Relaxed structures: Pb2CdSnTe4

Hydrostatic pressure was applied to Pb2CdSnTe4. The atoms and the lattice relaxed at each pressure.

Pb2CdSnTe4 (R3m), at 0.5 GPa, relaxed in HSE06 (VASP):
{"group": "R3m", "cell": {"a": 4.493, "c": 43.708}, "sites": [["Cd", "3a", 0, 0, 0.0003], ["Pb", "3a", 0, 0, 0.2524], ["Pb", "3a", 0, 0, 0.4984], ["Sn", "3a", 0, 0, 0.7467], ["Te", "3a", 0, 0, 0.122], ["Te", "3a", 0, 0, 0.3728], ["Te", "3a", 0, 0, 0.6311], ["Te", "3a", 0, 0, 0.8763]]}

Pb2CdSnTe4 (R3m), at 0.5 GPa, relaxed in PBEsol (VASP):
{"group": "R3m", "cell": {"a": 4.449, "c": 43.131}, "sites": [["Cd", "3a", 0, 0, 0.999], ["Pb", "3a", 0, 0, 0.5013], ["Pb", "3a", 0, 0, 0.7471], ["Sn", "3a", 0, 0, 0.2531], ["Te", "3a", 0, 0, 0.124], ["Te", "3a", 0, 0, 0.3691], ["Te", "3a", 0, 0, 0.6279], ["Te", "3a", 0, 0, 0.8785]]}

Pb2CdSnTe4 (R3m), at 0.5 GPa, relaxed in r2SCAN (VASP):
{"group": "R3m", "cell": {"a": 4.504, "c": 43.873}, "sites": [["Cd", "3a", 0, 0, 0.0007], ["Pb", "3a", 0, 0, 0.2527], ["Pb", "3a", 0, 0, 0.4986], ["Sn", "3a", 0, 0, 0.7469], ["Te", "3a", 0, 0, 0.1217], ["Te", "3a", 0, 0, 0.3725], ["Te", "3a", 0, 0, 0.6308], ["Te", "3a", 0, 0, 0.876]]}

Pb2CdSnTe4 (R3m), at 1 GPa, relaxed in HSE06 (VASP):
{"group": "R3m", "cell": {"a": 4.479, "c": 43.532}, "sites": [["Cd", "3a", 0, 0, 0.9995], ["Pb", "3a", 0, 0, 0.5015], ["Pb", "3a", 0, 0, 0.7474], ["Sn", "3a", 0, 0, 0.2532], ["Te", "3a", 0, 0, 0.1238], ["Te", "3a", 0, 0, 0.369], ["Te", "3a", 0, 0, 0.6273], ["Te", "3a", 0, 0, 0.8782]]}

Pb2CdSnTe4 (R3m), at 1 GPa, relaxed in PBEsol (VASP):
{"group": "R3m", "cell": {"a": 4.435, "c": 42.988}, "sites": [["Cd", "3a", 0, 0, 0.999], ["Pb", "3a", 0, 0, 0.5013], ["Pb", "3a", 0, 0, 0.7471], ["Sn", "3a", 0, 0, 0.2531], ["Te", "3a", 0, 0, 0.124], ["Te", "3a", 0, 0, 0.3691], ["Te", "3a", 0, 0, 0.6279], ["Te", "3a", 0, 0, 0.8786]]}

Pb2CdSnTe4 (R3m), at 1 GPa, relaxed in r2SCAN (VASP):
{"group": "R3m", "cell": {"a": 4.489, "c": 43.703}, "sites": [["Cd", "3a", 0, 0, 0.9991], ["Pb", "3a", 0, 0, 0.5013], ["Pb", "3a", 0, 0, 0.7472], ["Sn", "3a", 0, 0, 0.253], ["Te", "3a", 0, 0, 0.124], ["Te", "3a", 0, 0, 0.3692], ["Te", "3a", 0, 0, 0.6276], ["Te", "3a", 0, 0, 0.8784]]}

Pb2CdSnTe4 (R3m), at 1.5 GPa, relaxed in HSE06 (VASP):
{"group": "R3m", "cell": {"a": 4.465, "c": 43.365}, "sites": [["Cd", "3a", 0, 0, 0.9993], ["Pb", "3a", 0, 0, 0.5014], ["Pb", "3a", 0, 0, 0.7473], ["Sn", "3a", 0, 0, 0.2531], ["Te", "3a", 0, 0, 0.1239], ["Te", "3a", 0, 0, 0.3692], ["Te", "3a", 0, 0, 0.6274], ["Te", "3a", 0, 0, 0.8783]]}

Pb2CdSnTe4 (R3m), at 1.5 GPa, relaxed in PBEsol (VASP):
{"group": "R3m", "cell": {"a": 4.422, "c": 42.842}, "sites": [["Cd", "3a", 0, 0, 0.999], ["Pb", "3a", 0, 0, 0.5013], ["Pb", "3a", 0, 0, 0.747], ["Sn", "3a", 0, 0, 0.2531], ["Te", "3a", 0, 0, 0.124], ["Te", "3a", 0, 0, 0.3691], ["Te", "3a", 0, 0, 0.6279], ["Te", "3a", 0, 0, 0.8786]]}

Pb2CdSnTe4 (R3m), at 1.5 GPa, relaxed in r2SCAN (VASP):
{"group": "R3m", "cell": {"a": 4.475, "c": 43.549}, "sites": [["Cd", "3a", 0, 0, 0.0009], ["Pb", "3a", 0, 0, 0.2528], ["Pb", "3a", 0, 0, 0.4987], ["Sn", "3a", 0, 0, 0.747], ["Te", "3a", 0, 0, 0.1216], ["Te", "3a", 0, 0, 0.3724], ["Te", "3a", 0, 0, 0.6307], ["Te", "3a", 0, 0, 0.8759]]}

Pb2CdSnTe4 (R3m), at 2 GPa, relaxed in HSE06 (VASP):
{"group": "R3m", "cell": {"a": 4.451, "c": 43.21}, "sites": [["Cd", "3a", 0, 0, 0.9992], ["Pb", "3a", 0, 0, 0.5014], ["Pb", "3a", 0, 0, 0.7473], ["Sn", "3a", 0, 0, 0.2531], ["Te", "3a", 0, 0, 0.124], ["Te", "3a", 0, 0, 0.3692], ["Te", "3a", 0, 0, 0.6275], ["Te", "3a", 0, 0, 0.8784]]}

Pb2CdSnTe4 (R3m), at 2 GPa, relaxed in PBEsol (VASP):
{"group": "R3m", "cell": {"a": 4.41, "c": 42.702}, "sites": [["Cd", "3a", 0, 0, 0.9989], ["Pb", "3a", 0, 0, 0.5013], ["Pb", "3a", 0, 0, 0.747], ["Sn", "3a", 0, 0, 0.2531], ["Te", "3a", 0, 0, 0.1241], ["Te", "3a", 0, 0, 0.3691], ["Te", "3a", 0, 0, 0.6279], ["Te", "3a", 0, 0, 0.8786]]}

Pb2CdSnTe4 (R3m), at 2 GPa, relaxed in r2SCAN (VASP):
{"group": "R3m", "cell": {"a": 4.461, "c": 43.401}, "sites": [["Cd", "3a", 0, 0, 0.999], ["Pb", "3a", 0, 0, 0.5013], ["Pb", "3a", 0, 0, 0.7472], ["Sn", "3a", 0, 0, 0.253], ["Te", "3a", 0, 0, 0.1241], ["Te", "3a", 0, 0, 0.3693], ["Te", "3a", 0, 0, 0.6276], ["Te", "3a", 0, 0, 0.8785]]}
